Relaxed structures: MoRuIrO6

Films of MoRuIrO6 with (11-20) faces were cut to different thicknesses. Each has the bulk's composition, and bare surfaces. The in-plane lattice was held at the bulk's, and all atoms relaxed.

The (11-20) surface of MoRuIrO6 (P3m1), 6.9 Å film, spin-polarized, relaxed in PBEsol (doubtful):
36
Lattice="8.267 0 0 0 5.9968 0 0 0 18.1934" pbc="T T F"
O 3.446 0.938 6.509
O 7.538 1.048 6.515
O 6.231 2.948 6.529
Ir 8.239 2.999 6.474
O 2.055 3.083 6.484
O 0.7 4.937 6.497
O 4.776 5.046 6.551
Ru 5.559 1.038 6.669
Mo 2.772 4.983 6.727
Mo 2.75 1.995 8.039
O 2.042 0.005 8.246
Ir 8.256 0 8.189
Ru 5.533 3.99 8.18
O 6.218 5.98 8.241
O 0.716 1.971 8.265
O 4.842 2.017 8.251
O 3.431 3.967 8.287
O 7.563 4.03 8.276
O 3.431 0.969 9.907
O 7.563 1.032 9.917
O 2.042 3.004 9.947
O 0.716 4.969 9.928
O 4.842 5.015 9.942
Ru 5.533 0.991 10.014
O 6.218 2.981 9.952
Ir 8.256 2.998 10.005
Mo 2.75 4.993 10.155
Mo 2.772 1.985 11.467
Ru 5.559 4.036 11.524
O 4.776 2.048 11.642
Ir 8.239 0.001 11.719
O 2.055 0.084 11.71
O 0.7 1.938 11.697
O 3.446 3.937 11.684
O 7.538 4.046 11.678
O 6.231 5.946 11.664
